Relaxed structures: PrAgAl3

Biaxial strain was applied to PrAgAl3 in the (100) plane. Positive strain is tensile. Indices refer to the conventional cell of the ordered crystal (I4mm). The atoms and the rest of the lattice relaxed, so that the only stress is the imposed one.

PrAgAl3 (I4mm), spin-polarized, relaxed in HSE06 (our DFT code):
{"group": "I4mm", "cell": {"a": 4.3, "c": 11.133}, "sites": [["Ag", "2a", 0, 0, 0.6239], ["Al", "2a", 0, 0, 0.3978], ["Al", "4b", 0, 0.5, 0.2529], ["Pr", "2a", 0, 0, 0.9893]]}

PrAgAl3 (I4mm), -0.75% biaxial strain in the (100) plane, spin-polarized, relaxed in PBEsol (our DFT code):
{"group": "Imm2", "cell": {"a": 4.224, "b": 4.283, "c": 10.978}, "sites": [["Ag", "2a", 0, 0, 0.3759], ["Al", "2a", 0, 0, 0.6012], ["Al", "2b", 0, 0.5, 0.2488], ["Al", "2b", 0, 0.5, 0.7463], ["Pr", "2a", 0, 0, 0.0111]]}

PrAgAl3 (I4mm), -0.75% biaxial strain in the (100) plane, spin-polarized, relaxed in r2SCAN (VASP):
{"group": "Imm2", "cell": {"a": 4.272, "b": 4.328, "c": 11.073}, "sites": [["Ag", "2a", 0, 0, 0.3761], ["Al", "2a", 0, 0, 0.6038], ["Al", "2b", 0, 0.5, 0.2484], ["Al", "2b", 0, 0.5, 0.7466], ["Pr", "2a", 0, 0, 0.0084]]}

PrAgAl3 (I4mm), -0.75% biaxial strain in the (100) plane, spin-polarized, relaxed in HSE06 (our DFT code):
{"group": "Imm2", "cell": {"a": 4.267, "b": 4.326, "c": 11.051}, "sites": [["Ag", "2a", 0, 0, 0.3756], ["Al", "2a", 0, 0, 0.6022], ["Al", "2b", 0, 0.5, 0.2485], ["Al", "2b", 0, 0.5, 0.7461], ["Pr", "2a", 0, 0, 0.011]]}

PrAgAl3 (I4mm), +0.75% biaxial strain in the (100) plane, spin-polarized, relaxed in PBEsol (our DFT code):
{"group": "Imm2", "cell": {"a": 4.229, "b": 4.288, "c": 11.144}, "sites": [["Ag", "2a", 0, 0, 0.6233], ["Al", "2a", 0, 0, 0.3991], ["Al", "2b", 0, 0.5, 0.2539], ["Al", "2b", 0, 0.5, 0.7514], ["Pr", "2a", 0, 0, 0.9891]]}

PrAgAl3 (I4mm), +0.75% biaxial strain in the (100) plane, spin-polarized, relaxed in r2SCAN (VASP):
{"group": "Imm2", "cell": {"a": 4.286, "b": 4.337, "c": 11.241}, "sites": [["Ag", "2a", 0, 0, 0.6232], ["Al", "2a", 0, 0, 0.3962], ["Al", "2b", 0, 0.5, 0.2535], ["Al", "2b", 0, 0.5, 0.7519], ["Pr", "2a", 0, 0, 0.9918]]}

PrAgAl3 (I4mm), +0.75% biaxial strain in the (100) plane, spin-polarized, relaxed in HSE06 (our DFT code):
{"group": "Imm2", "cell": {"a": 4.272, "b": 4.332, "c": 11.218}, "sites": [["Ag", "2a", 0, 0, 0.6235], ["Al", "2a", 0, 0, 0.398], ["Al", "2b", 0, 0.5, 0.2543], ["Al", "2b", 0, 0.5, 0.7519], ["Pr", "2a", 0, 0, 0.989]]}

PrAgAl3 (I4mm), +1.5% biaxial strain in the (100) plane, spin-polarized, relaxed in PBEsol (our DFT code) (doubtful):
{"group": "Imm2", "cell": {"a": 4.201, "b": 4.32, "c": 11.226}, "sites": [["Ag", "2a", 0, 0, 0.6229], ["Al", "2a", 0, 0, 0.3991], ["Al", "2b", 0, 0.5, 0.2552], ["Al", "2b", 0, 0.5, 0.7503], ["Pr", "2a", 0, 0, 0.9892]]}

PrAgAl3 (I4mm), +1.5% biaxial strain in the (100) plane, spin-polarized, relaxed in r2SCAN (VASP):
{"group": "Imm2", "cell": {"a": 4.262, "b": 4.369, "c": 11.324}, "sites": [["Ag", "2a", 0, 0, 0.6228], ["Al", "2a", 0, 0, 0.3962], ["Al", "2b", 0, 0.5, 0.2546], ["Al", "2b", 0, 0.5, 0.7511], ["Pr", "2a", 0, 0, 0.992]]}

PrAgAl3 (I4mm), +1.5% biaxial strain in the (100) plane, spin-polarized, relaxed in HSE06 (our DFT code):
{"group": "Imm2", "cell": {"a": 4.243, "b": 4.364, "c": 11.301}, "sites": [["Ag", "2a", 0, 0, 0.623], ["Al", "2a", 0, 0, 0.3982], ["Al", "2b", 0, 0.5, 0.2557], ["Al", "2b", 0, 0.5, 0.751], ["Pr", "2a", 0, 0, 0.9889]]}

PrAgAl3 (I4mm), +1.5% biaxial strain in the (100) plane, other dimensions held, spin-polarized, relaxed in PBEsol (our DFT code):
{"group": "Imm2", "cell": {"a": 4.256, "b": 4.32, "c": 11.226}, "sites": [["Ag", "2a", 0, 0, 0.6235], ["Al", "2a", 0, 0, 0.3991], ["Al", "2b", 0, 0.5, 0.2539], ["Al", "2b", 0, 0.5, 0.7513], ["Pr", "2a", 0, 0, 0.9889]]}

PrAgAl3 (I4mm), +1.5% biaxial strain in the (100) plane, other dimensions held, spin-polarized, relaxed in r2SCAN (VASP):
{"group": "Imm2", "cell": {"a": 4.305, "b": 4.369, "c": 11.324}, "sites": [["Ag", "2a", 0, 0, 0.6233], ["Al", "2a", 0, 0, 0.3961], ["Al", "2b", 0, 0.5, 0.2537], ["Al", "2b", 0, 0.5, 0.7517], ["Pr", "2a", 0, 0, 0.9919]]}

PrAgAl3 (I4mm), +1.5% biaxial strain in the (100) plane, other dimensions held, spin-polarized, relaxed in HSE06 (our DFT code):
{"group": "Imm2", "cell": {"a": 4.3, "b": 4.364, "c": 11.301}, "sites": [["Ag", "2a", 0, 0, 0.6237], ["Al", "2a", 0, 0, 0.3981], ["Al", "2b", 0, 0.5, 0.2544], ["Al", "2b", 0, 0.5, 0.7519], ["Pr", "2a", 0, 0, 0.9887]]}
